Crystal record: Hf2SnSe6 (Immm)

Hf2SnSe6 was derived from Hf2ZrO6 (Immm; itself made from HfO2 by substitution) by replacing Zr by Ti, then replacing O by Se, then replacing Ti by Sn.

How was it computed?
We optimised the atoms and lattice with plane-wave PBE in VASP, keeping the symmetry. For comparison we relaxed it with the machine-learned potential SevenNet-0.

Computing times, on virtual CPUs of a shared server
Method | k-points | One run
PBE (VASP) | 6×6×6 | 2.7 min on 2 CPUs
r2SCAN (VASP) | 6×6×6 | 7.1 min on 2 CPUs
SevenNet-0 | n/a | under 1 s on 1 CPU
One run is the wall time to compute the 9-atom cell from scratch, at fixed geometry with those k-points, plus any analysis of its bands, orbitals and charges, which differs between methods.

A machine-learned potential finds that this structure, once disturbed, distorts and gains at least 162 meV per atom. The density of states is a broadened average over interpolated bands, and can be 20% or more from the value at the Fermi level itself.

Where are the atoms?
The crystal is orthorhombic (Immm). Its primitive cell in JSON:
{"lattice_angstrom": [[-4.8694, 0.0, 0.0], [0.0, 6.8116, 0.0], [2.4347, -3.4058, -6.6668]], "species": ["Se", "Se", "Se", "Se", "Se", "Se", "Sn", "Hf", "Hf"], "fractional": [[0.32, 0.0423, 0.6399], [0.68, 0.9577, 0.3601], [0.68, 0.4023, 0.3601], [0.0, 0.2385, 0.0], [0.0, 0.7615, 0.0], [0.32, 0.5977, 0.6399], [0.5, 0.5, 0.0], [0.8361, 0.8361, 0.6723], [0.1639, 0.1639, 0.3277]]}

What is known of its stability?
At 0 K, SevenNet-0 finds it unstable, with imaginary vibration in a supercell of 72 atoms (down to 46i cm⁻¹).

What does the calculation predict?
Formation energy (eV/atom): PBE gives −0.700, SevenNet-0 gives −0.866
Volume per atom (Å³): PBE gives 24.57, SevenNet-0 gives 24.28
Bulk modulus (GPa): SevenNet-0 gives 80
Density of states at E_F (states/eV per atom): PBE gives 0.43

It has no band gap in PBE, and the states at the Fermi level are mainly Se p.